Relaxed structures: CaBiO2I

In CaBiO2I, one O atom in 12 was replaced by N, F or S. All runs used one cell of 30 atoms, in which the atoms and the lattice relaxed.

CaBiO2I (Cmcm), relaxed in r2SCAN:
{"group": "Cmcm", "cell": {"a": 5.749, "b": 13.339, "c": 5.667}, "sites": [["Bi", "4c", 0, 0.4222, 0.25], ["Ca", "4c", 0, 0.0809, 0.25], ["I", "4c", 0, 0.2431, 0.75], ["O", "8e", 0.238, 0.5, 0]]}

CaBiO2I (started in Cmcm), relaxed in r2SCAN+D3(BJ)-ATM:
{"group": "C2/c", "cell": {"a": 5.724, "b": 13.184, "c": 5.651, "beta": 90.02}, "sites": [["Bi", "4e", 0, 0.4212, 0.75], ["Ca", "4e", 0, 0.082, 0.75], ["I", "4e", 0, 0.244, 0.25], ["O", "8f", 0.2385, 0.5, 0.5]]}

N substituting for O in CaBiO2I (Cmcm), 1 in 12, spin-polarized, relaxed in r2SCAN:
30
Lattice="-5.7863 0.0096 5.7054 2.8961 -6.628 5.6977 2.8797 6.6256 5.7024" pbc="T T T"
Ca -0.062 1.023 1.483
O -1.529 -0.084 2.866
Ca 0.034 -1.099 4.314
Bi -2.856 0.977 4.262
I 0.019 3.233 4.255
N -4.244 -0.004 5.707
O -1.433 0.007 5.712
O 1.532 0.018 5.726
I 0.014 -3.243 7.135
Bi 2.887 -1.026 7.122
Ca 0.027 1.104 7.125
I 2.884 3.421 7.126
Bi -2.849 -0.98 7.159
O 4.246 0.035 8.532
O -4.262 0.011 8.61
O 1.508 -0.003 8.554
O -1.511 0.067 8.555
I -2.884 -3.406 9.992
Ca -0.024 -1.061 9.967
Bi 2.858 1.041 9.974
Bi -2.902 1.067 10.001
I -0.008 3.255 9.988
O -1.524 0.007 11.395
O 1.482 -0.003 11.379
O 4.216 -0.005 11.399
I -0.022 -3.237 12.825
Bi 2.836 -1.058 12.799
Ca -0.013 1.095 12.804
O 1.498 0 14.199
Ca -0.076 -1.041 15.62

N substituting for O in CaBiO2I (Cmcm), 1 in 12, spin-polarized, relaxed in PBEsol:
30
Lattice="-5.7276 0.0137 5.6724 2.8661 -6.4951 5.6592 2.8562 6.5094 5.6801" pbc="T T T"
Ca -0.044 1.029 1.464
O -1.5 -0.081 2.854
I -0.002 3.182 4.248
Ca 0.04 -1.09 4.292
Bi -2.845 0.966 4.252
N -4.207 0.007 5.674
O -1.399 0.014 5.681
O 1.507 0.02 5.697
I 0.009 -3.182 7.092
Bi -2.843 -0.953 7.099
Bi 2.865 -1.032 7.089
Ca 0.035 1.106 7.089
I 2.855 3.345 7.084
O 1.484 0.005 8.507
O 4.223 0.044 8.489
O -1.489 0.074 8.503
O -4.239 0.018 8.567
I -2.862 -3.303 9.923
Ca -0.02 -1.045 9.91
Bi -2.873 1.086 9.949
Bi 2.838 1.064 9.917
I 0 3.2 9.926
O -1.492 0.016 11.331
O 1.461 0.011 11.313
O 4.199 0.015 11.339
Bi 2.818 -1.048 12.727
Ca -0.01 1.1 12.73
I -0.019 -3.16 12.767
O 1.474 0.027 14.114
Ca -0.045 -1.018 15.55

N substituting for O in CaBiO2I (Cmcm), 1 in 12, spin-polarized, relaxed in r2SCAN+D3(BJ)-ATM:
30
Lattice="-5.7581 0.0051 5.6833 2.8805 -6.5524 5.6793 2.8765 6.5573 5.6862" pbc="T T T"
Ca -0.061 1.03 1.477
O -1.517 -0.086 2.854
Bi -2.843 0.975 4.247
Ca 0.038 -1.102 4.298
I 0.013 3.207 4.25
N -4.224 -0.01 5.685
O -1.422 0.005 5.693
O 1.527 0.017 5.706
I 0.018 -3.213 7.108
Bi -2.833 -0.985 7.133
Bi 2.879 -1.024 7.1
Ca 0.028 1.107 7.101
I 2.88 3.379 7.105
O 1.504 0.002 8.525
O 4.234 0.039 8.507
O -1.497 0.063 8.528
O -4.242 0.01 8.577
Ca -0.015 -1.064 9.934
Bi 2.851 1.048 9.941
I -2.868 -3.364 9.952
Bi -2.884 1.065 9.966
I -0.008 3.233 9.96
O 1.48 0.003 11.342
O -1.508 0.007 11.358
O 4.208 0.004 11.363
I -0.011 -3.212 12.777
Bi 2.833 -1.051 12.758
Ca -0.007 1.101 12.763
O 1.497 0.006 14.154
Ca -0.065 -1.043 15.57

F substituting for O in CaBiO2I (Cmcm), 1 in 12, relaxed in r2SCAN:
30
Lattice="-5.8342 -0.0412 5.6709 2.9014 -6.605 5.7013 2.954 6.5936 5.6623" pbc="T T T"
O -1.525 -0.041 2.84
Ca 0.101 -1.071 4.242
Bi -2.824 0.97 4.232
I 0.057 3.19 4.225
F -4.764 -0.144 5.71
O -1.345 -0.017 5.698
O 1.6 0.012 5.673
I 0.051 -3.215 7.077
Bi -2.766 -1.027 7.136
Bi 2.953 -1.037 7.083
Ca 0.088 1.067 7.117
I 2.934 3.383 7.125
Ca 2.789 -5.518 7.166
O -4.243 0.015 8.479
O -1.467 -0.035 8.539
O 1.555 -0.049 8.528
O 4.295 0.016 8.505
I -2.889 -3.444 9.919
Bi -2.874 1.021 9.947
Bi 2.888 1.021 9.945
Ca 0.03 -1.121 9.953
I 0.004 3.203 9.959
O -1.5 -0.034 11.351
O 1.506 -0.025 11.367
O 4.226 -0.023 11.357
I 0.032 -3.265 12.75
Bi 2.875 -1.074 12.766
Ca 0.002 1.051 12.786
O 1.54 -0.044 14.21
Ca -0.111 -1.163 15.533

F substituting for O in CaBiO2I (Cmcm), 1 in 12, relaxed in PBEsol:
30
Lattice="-5.731 -0.0158 5.6801 2.8694 -6.4459 5.7019 2.8645 6.4083 5.6613" pbc="T T T"
O -1.461 0.041 2.826
Ca 0.008 -1.066 4.248
I 0.019 3.127 4.24
F -4.458 -0.035 5.665
O -1.519 -0.026 5.687
O 1.473 -0.009 5.672
Ca 2.837 -5.351 7.143
I 0.033 -3.177 7.101
Bi 2.862 -1.06 7.094
Ca 0.007 1.031 7.117
I 2.867 3.263 7.103
Bi -2.763 -1.128 7.209
O -1.449 -0.074 8.549
O -4.225 -0.022 8.485
O 1.484 -0.034 8.532
O 4.244 -0.023 8.512
Bi 0.088 -5.368 9.88
Bi 2.859 1.016 9.938
I -0.003 3.134 9.945
I -2.833 -3.298 9.951
Ca 0.023 -1.11 9.977
Bi -2.864 1.015 9.962
O -1.482 -0.028 11.367
O 1.485 -0.03 11.38
O 4.244 -0.04 11.357
I 0.02 -3.212 12.777
Bi 2.856 -1.08 12.764
Ca -0.002 1.036 12.79
O 1.501 -0.04 14.231
Ca -0.068 -1.143 15.552

F substituting for O in CaBiO2I (Cmcm), 1 in 12, relaxed in r2SCAN+D3(BJ)-ATM:
30
Lattice="-5.7951 -0.0355 5.6623 2.8888 -6.5189 5.6937 2.9299 6.503 5.6553" pbc="T T T"
O -1.509 -0.021 2.831
Ca 0.08 -1.069 4.239
Bi -2.812 0.995 4.214
I 0.051 3.157 4.225
F -4.688 -0.136 5.699
O -1.372 -0.015 5.692
O 1.573 0.008 5.667
I 0.044 -3.186 7.067
Bi -2.756 -1.043 7.14
Bi 2.928 -1.041 7.076
Ca 0.074 1.066 7.111
I 2.92 3.33 7.111
Ca 2.796 -5.427 7.152
O -4.223 0.01 8.469
O -1.455 -0.044 8.532
O 1.54 -0.047 8.516
O 4.275 0.008 8.494
I -2.864 -3.386 9.911
Ca 0.033 -1.128 9.943
Bi -2.858 1.018 9.937
Bi 2.879 1.02 9.929
I 0.007 3.176 9.938
O -1.488 -0.034 11.337
O 1.503 -0.026 11.349
O 4.223 -0.022 11.34
I 0.031 -3.24 12.736
Bi 2.868 -1.07 12.748
Ca 0.006 1.054 12.764
O 1.529 -0.038 14.186
Ca -0.094 -1.159 15.511

S substituting for O in CaBiO2I (Cmcm), 1 in 12, relaxed in r2SCAN:
30
Lattice="-5.8231 -0.0169 5.7271 2.9779 -6.7664 5.8135 2.924 6.6616 5.72" pbc="T T T"
O -1.501 -0.101 2.889
Bi -2.791 1.022 4.231
Ca 0.07 -1.098 4.342
I 0.075 3.246 4.266
S -4.423 -0.204 5.72
O -1.421 -0.012 5.793
O 1.579 -0.011 5.8
I 0.15 -3.344 7.226
Bi 2.929 -1.068 7.167
Ca 0.092 1.068 7.225
Bi -2.676 -1.132 7.342
I 2.92 3.317 7.259
Ca 2.772 -5.596 7.378
O 1.571 -0.088 8.642
O 4.297 -0.018 8.585
O -4.167 -0.083 8.708
O -1.406 0.033 8.669
I -2.796 -3.505 10.076
Ca 0.035 -1.123 10.075
Bi -2.857 1.004 10.092
Bi 2.898 0.975 10.067
I 0.089 3.138 10.113
O -1.502 -0.072 11.484
O 1.529 -0.1 11.471
O 4.254 -0.072 11.508
I 0.099 -3.332 12.949
Bi 2.907 -1.124 12.908
Ca 0.036 1.02 12.905
O 1.627 -0.011 14.271
Ca -0.228 -1.32 15.564

S substituting for O in CaBiO2I (Cmcm), 1 in 12, relaxed in PBEsol:
30
Lattice="-5.7646 -0.0055 5.6959 2.953 -6.6113 5.7738 2.8943 6.524 5.7013" pbc="T T T"
O -1.481 -0.104 2.876
Bi -2.774 1.035 4.213
Ca 0.066 -1.079 4.326
I 0.058 3.194 4.251
S -4.386 -0.212 5.691
O -1.397 -0.002 5.766
O 1.551 -0.004 5.765
Bi 2.905 -1.065 7.131
I 0.141 -3.276 7.181
Ca 0.093 1.069 7.186
I 2.904 3.258 7.22
Ca 2.774 -5.464 7.348
Bi -2.651 -1.131 7.309
O 4.271 0.005 8.534
O 1.546 -0.073 8.597
O -4.154 -0.046 8.647
O -1.383 0.054 8.629
I -2.767 -3.408 10.028
Ca 0.04 -1.092 10.026
Bi -2.83 1.038 10.037
Bi 2.882 1.004 10.016
I 0.09 3.113 10.055
O 1.511 -0.076 11.417
O 4.244 -0.058 11.446
O -1.468 -0.045 11.424
Bi 2.89 -1.115 12.844
Ca 0.045 1.035 12.833
I 0.092 -3.272 12.873
O 1.585 -0.01 14.212
Ca -0.205 -1.276 15.462

S substituting for O in CaBiO2I (Cmcm), 1 in 12, relaxed in r2SCAN+D3(BJ)-ATM:
30
Lattice="-5.7975 -0.0136 5.7132 2.9537 -6.6703 5.7844 2.911 6.5874 5.7096" pbc="T T T"
O -1.493 -0.104 2.882
Bi -2.779 1.025 4.218
Ca 0.068 -1.1 4.333
I 0.064 3.222 4.262
S -4.409 -0.184 5.708
O -1.416 -0.007 5.774
O 1.565 -0.001 5.781
Bi 2.913 -1.056 7.145
I 0.128 -3.297 7.198
Ca 0.085 1.08 7.201
I 2.914 3.29 7.227
Bi -2.673 -1.123 7.32
Ca 2.76 -5.497 7.361
O 1.556 -0.076 8.615
O -1.407 0.044 8.644
O 4.276 -0.002 8.555
O -4.164 -0.066 8.681
I -2.805 -3.444 10.049
Ca 0.031 -1.112 10.045
Bi 2.884 0.99 10.036
Bi -2.852 1.018 10.062
I 0.078 3.138 10.068
O -1.497 -0.056 11.449
O 1.515 -0.08 11.436
O 4.233 -0.056 11.471
I 0.083 -3.296 12.899
Bi 2.891 -1.108 12.869
Ca 0.03 1.04 12.864
O 1.604 0 14.231
Ca -0.218 -1.3 15.51
